Relaxed structures: CaNi4AsP2

In CaNi4AsP2, every As atom was replaced by Si or Ge. Each began in the structure of CaNi4AsP2, and the atoms and the lattice relaxed within its symmetry.

CaNi4AsP2 (P4/mmm), relaxed in AM05 (VASP):
{"group": "P4/mmm", "cell": {"a": 3.871, "c": 7.219}, "sites": [["As", "1b", 0, 0, 0.5], ["Ca", "1a", 0, 0, 0], ["Ni", "4i", 0, 0.5, 0.3136], ["P", "2h", 0.5, 0.5, 0.1592]]}

CaNi4AsP2 (P4/mmm), relaxed in MS-B86bl (VASP):
{"group": "P4/mmm", "cell": {"a": 3.915, "c": 7.246}, "sites": [["As", "1b", 0, 0, 0.5], ["Ca", "1a", 0, 0, 0], ["Ni", "4i", 0, 0.5, 0.3154], ["P", "2h", 0.5, 0.5, 0.1612]]}

CaNi4AsP2 (P4/mmm), relaxed in r2SCAN+rVV10 (our DFT code):
{"group": "P4/mmm", "cell": {"a": 3.884, "c": 7.239}, "sites": [["As", "1b", 0, 0, 0.5], ["Ca", "1a", 0, 0, 0], ["Ni", "4i", 0, 0.5, 0.314], ["P", "2h", 0.5, 0.5, 0.1604]]}

CaNi4AsP2 (P4/mmm), relaxed in LDA (SIESTA):
{"group": "P4/mmm", "cell": {"a": 3.851, "c": 7.135}, "sites": [["As", "1b", 0, 0, 0.5], ["Ca", "1a", 0, 0, 0], ["Ni", "4i", 0, 0.5, 0.3129], ["P", "2h", 0.5, 0.5, 0.1605]]}

CaNi4SiP2 (P4/mmm), relaxed in PBEsol (our DFT code):
{"group": "P4/mmm", "cell": {"a": 3.827, "c": 7.184}, "sites": [["Ca", "1a", 0, 0, 0], ["Ni", "4i", 0, 0.5, 0.3192], ["P", "2h", 0.5, 0.5, 0.161], ["Si", "1b", 0, 0, 0.5]]}

CaNi4SiP2 (P4/mmm), relaxed in AM05 (VASP):
{"group": "P4/mmm", "cell": {"a": 3.824, "c": 7.176}, "sites": [["Ca", "1a", 0, 0, 0], ["Ni", "4i", 0, 0.5, 0.3191], ["P", "2h", 0.5, 0.5, 0.1604], ["Si", "1b", 0, 0, 0.5]]}

CaNi4SiP2 (P4/mmm), relaxed in MS-B86bl (VASP):
{"group": "P4/mmm", "cell": {"a": 3.856, "c": 7.242}, "sites": [["Ca", "1a", 0, 0, 0], ["Ni", "4i", 0, 0.5, 0.3215], ["P", "2h", 0.5, 0.5, 0.162], ["Si", "1b", 0, 0, 0.5]]}

CaNi4SiP2 (P4/mmm), relaxed in HSE06 (our DFT code):
{"group": "P4/mmm", "cell": {"a": 3.848, "c": 7.168}, "sites": [["Ca", "1a", 0, 0, 0], ["Ni", "4i", 0, 0.5, 0.3188], ["P", "2h", 0.5, 0.5, 0.1603], ["Si", "1b", 0, 0, 0.5]]}

CaNi4SiP2 (P4/mmm), relaxed in LDA (SIESTA):
{"group": "P4/mmm", "cell": {"a": 3.795, "c": 7.109}, "sites": [["Ca", "1a", 0, 0, 0], ["Ni", "4i", 0, 0.5, 0.3197], ["P", "2h", 0.5, 0.5, 0.161], ["Si", "1b", 0, 0, 0.5]]}

CaNi4GeP2 (P4/mmm), relaxed in PBEsol (our DFT code):
{"group": "P4/mmm", "cell": {"a": 3.868, "c": 7.235}, "sites": [["Ca", "1a", 0, 0, 0], ["Ge", "1b", 0, 0, 0.5], ["Ni", "4i", 0, 0.5, 0.3121], ["P", "2h", 0.5, 0.5, 0.1601]]}

CaNi4GeP2 (P4/mmm), relaxed in AM05 (VASP):
{"group": "P4/mmm", "cell": {"a": 3.867, "c": 7.235}, "sites": [["Ca", "1a", 0, 0, 0], ["Ge", "1b", 0, 0, 0.5], ["Ni", "4i", 0, 0.5, 0.3117], ["P", "2h", 0.5, 0.5, 0.1594]]}

CaNi4GeP2 (P4/mmm), relaxed in MS-B86bl (VASP):
{"group": "P4/mmm", "cell": {"a": 3.91, "c": 7.253}, "sites": [["Ca", "1a", 0, 0, 0], ["Ge", "1b", 0, 0, 0.5], ["Ni", "4i", 0, 0.5, 0.3145], ["P", "2h", 0.5, 0.5, 0.1614]]}

CaNi4GeP2 (P4/mmm), relaxed in r2SCAN+rVV10 (our DFT code):
{"group": "P4/mmm", "cell": {"a": 3.876, "c": 7.25}, "sites": [["Ca", "1a", 0, 0, 0], ["Ge", "1b", 0, 0, 0.5], ["Ni", "4i", 0, 0.5, 0.3129], ["P", "2h", 0.5, 0.5, 0.1606]]}

CaNi4GeP2 (P4/mmm), relaxed in HSE06 (our DFT code):
{"group": "P4/mmm", "cell": {"a": 3.898, "c": 7.207}, "sites": [["Ca", "1a", 0, 0, 0], ["Ge", "1b", 0, 0, 0.5], ["Ni", "4i", 0, 0.5, 0.3114], ["P", "2h", 0.5, 0.5, 0.1596]]}

CaNi4GeP2 (P4/mmm), relaxed in LDA (SIESTA):
{"group": "P4/mmm", "cell": {"a": 3.836, "c": 7.165}, "sites": [["Ca", "1a", 0, 0, 0], ["Ge", "1b", 0, 0, 0.5], ["Ni", "4i", 0, 0.5, 0.3122], ["P", "2h", 0.5, 0.5, 0.1601]]}
